Relaxed structures: PtNiCu3

In PtNiCu3, one Ni atom in 7 was replaced by Fe or Pd. All runs used one cell of 35 atoms, in which the atoms and the lattice relaxed.

PtNiCu3 (C2), relaxed in r2SCAN:
{"group": "C2", "cell": {"a": 4.413, "b": 12.946, "c": 2.653, "beta": 126.94}, "sites": [["Cu", "2a", 0, 0.5926, 0], ["Cu", "2a", 0, 0.8081, 0], ["Cu", "2a", 0, 0.9963, 0], ["Ni", "2a", 0, 0.4021, 0], ["Pt", "2a", 0, 0.2009, 0]]}

PtNiCu3 (C2), relaxed in PBEsol:
{"group": "C2", "cell": {"a": 4.393, "b": 12.901, "c": 2.641, "beta": 126.94}, "sites": [["Cu", "2a", 0, 0.5928, 0], ["Cu", "2a", 0, 0.8078, 0], ["Cu", "2a", 0, 0.9965, 0], ["Ni", "2a", 0, 0.4021, 0], ["Pt", "2a", 0, 0.2009, 0]]}

Fe substituting for Ni in PtNiCu3 (C2), 1 in 7, spin-polarized, relaxed in r2SCAN:
35
Lattice="-2.6542 7.0887 0 -3.9837 -1.7731 -6.4774 -3.9837 -1.7731 6.4774" pbc="T T T"
Cu -3.984 -1.773 -6.424
Ni -5.309 0.008 -5.213
Ni -5.313 3.534 -5.213
Cu -3.984 -1.773 -3.99
Cu -6.643 1.772 -3.991
Cu -3.978 1.771 -3.991
Pt -5.304 0.01 -2.601
Pt -2.65 -0.001 -2.609
Pt -7.971 3.544 -2.609
Pt -5.317 3.532 -2.601
Cu -6.634 -1.775 -1.202
Cu -3.984 -1.773 -1.209
Cu -6.649 1.771 -1.207
Cu -3.973 1.771 -1.207
Cu -3.988 5.318 -1.202
Cu -7.964 -0.005 0.049
Cu -5.317 0.026 0.038
Cu -2.643 0.025 0.037
Cu -7.978 3.517 0.037
Cu -5.304 3.517 0.038
Cu -2.658 3.548 0.049
Ni -6.583 -1.775 1.269
Fe -3.984 -1.773 1.299
Ni -6.642 1.777 1.27
Ni -3.98 1.766 1.27
Ni -4.039 5.317 1.269
Cu -5.323 0.03 2.499
Cu -2.638 0.033 2.499
Cu -7.983 3.51 2.499
Cu -5.298 3.513 2.499
Pt -3.984 -1.773 3.853
Pt -6.642 1.77 3.887
Pt -3.979 1.773 3.887
Cu -5.3 0 5.272
Cu -5.321 3.542 5.272

Fe substituting for Ni in PtNiCu3 (C2), 1 in 7, spin-polarized, relaxed in PBEsol:
35
Lattice="-2.6401 7.056 0 -3.9606 -1.7642 -6.4498 -3.9606 -1.7642 6.4498" pbc="T T T"
Cu -3.961 -1.764 -6.399
Ni -5.279 0.007 -5.189
Ni -5.282 3.521 -5.189
Cu -3.961 -1.764 -3.97
Cu -6.605 1.765 -3.971
Cu -3.956 1.763 -3.971
Pt -5.275 0.008 -2.59
Pt -2.636 -0.001 -2.595
Pt -7.925 3.529 -2.595
Pt -5.287 3.519 -2.59
Cu -6.599 -1.766 -1.2
Cu -3.961 -1.764 -1.203
Cu -6.608 1.763 -1.203
Cu -3.953 1.764 -1.203
Cu -3.962 5.294 -1.2
Cu -7.919 -0.004 0.047
Cu -5.283 0.02 0.039
Cu -2.633 0.018 0.039
Cu -7.928 3.509 0.039
Cu -5.279 3.508 0.039
Cu -2.642 3.532 0.047
Ni -6.555 -1.765 1.264
Fe -3.961 -1.764 1.291
Ni -6.605 1.766 1.263
Ni -3.956 1.762 1.263
Ni -4.006 5.293 1.264
Cu -5.288 0.025 2.487
Cu -2.629 0.027 2.488
Cu -7.932 3.501 2.488
Cu -5.273 3.502 2.487
Pt -3.961 -1.764 3.839
Pt -6.604 1.761 3.869
Pt -3.957 1.767 3.869
Cu -5.272 0 5.248
Cu -5.289 3.528 5.248

Pd substituting for Ni in PtNiCu3 (C2), 1 in 7, relaxed in r2SCAN:
35
Lattice="-2.6613 7.1022 0 -3.9887 -1.7743 -6.4872 -3.9887 -1.7743 6.4872" pbc="T T T"
Cu -3.989 -1.774 -6.427
Ni -5.307 0.012 -5.212
Ni -5.332 3.541 -5.212
Cu -3.989 -1.774 -3.984
Cu -6.652 1.766 -3.997
Cu -3.987 1.787 -3.997
Pt -5.314 0.025 -2.608
Pt -2.653 0.016 -2.616
Pt -7.986 3.538 -2.616
Pt -5.324 3.529 -2.608
Cu -3.989 -1.774 -1.285
Cu -6.63 -1.764 -1.199
Cu -6.666 1.782 -1.205
Cu -3.973 1.772 -1.205
Cu -4.009 5.317 -1.199
Cu -7.982 0.014 0.049
Cu -2.611 0.04 0.029
Cu -5.359 0.052 0.031
Cu -8.028 3.514 0.029
Cu -5.279 3.501 0.031
Cu -2.657 3.54 0.049
Pd -3.989 -1.774 1.23
Ni -6.696 -1.767 1.269
Ni -6.664 1.796 1.277
Ni -3.975 1.758 1.277
Ni -3.942 5.32 1.269
Cu -5.341 0.027 2.509
Cu -2.625 0.016 2.516
Cu -8.013 3.537 2.516
Cu -5.298 3.527 2.509
Pt -3.989 -1.774 3.948
Pt -6.654 1.784 3.886
Pt -3.985 1.769 3.886
Cu -5.308 0.019 5.287
Cu -5.33 3.534 5.287

Pd substituting for Ni in PtNiCu3 (C2), 1 in 7, relaxed in PBEsol:
35
Lattice="-2.6481 7.0676 0 -3.9697 -1.766 -6.465 -3.9697 -1.766 6.465" pbc="T T T"
Cu -3.97 -1.766 -6.407
Ni -5.282 0.011 -5.194
Ni -5.306 3.525 -5.194
Cu -3.97 -1.766 -3.967
Cu -6.62 1.758 -3.981
Cu -3.967 1.778 -3.981
Pt -5.289 0.024 -2.599
Pt -2.641 0.015 -2.606
Pt -7.947 3.521 -2.606
Pt -5.298 3.511 -2.599
Cu -3.97 -1.766 -1.278
Cu -6.599 -1.757 -1.199
Cu -6.633 1.772 -1.204
Cu -3.955 1.764 -1.204
Cu -3.989 5.292 -1.199
Cu -7.943 0.012 0.047
Cu -5.33 0.048 0.029
Cu -2.603 0.037 0.027
Cu -7.985 3.499 0.027
Cu -5.258 3.488 0.029
Cu -2.645 3.524 0.047
Pd -3.97 -1.766 1.232
Ni -6.659 -1.759 1.266
Ni -6.63 1.786 1.272
Ni -3.957 1.75 1.272
Ni -3.928 5.295 1.266
Cu -5.314 0.026 2.503
Cu -2.614 0.016 2.51
Cu -7.973 3.519 2.51
Cu -5.274 3.51 2.503
Pt -3.97 -1.766 3.929
Pt -6.622 1.775 3.874
Pt -3.966 1.761 3.874
Cu -5.283 0.017 5.266
Cu -5.304 3.518 5.266
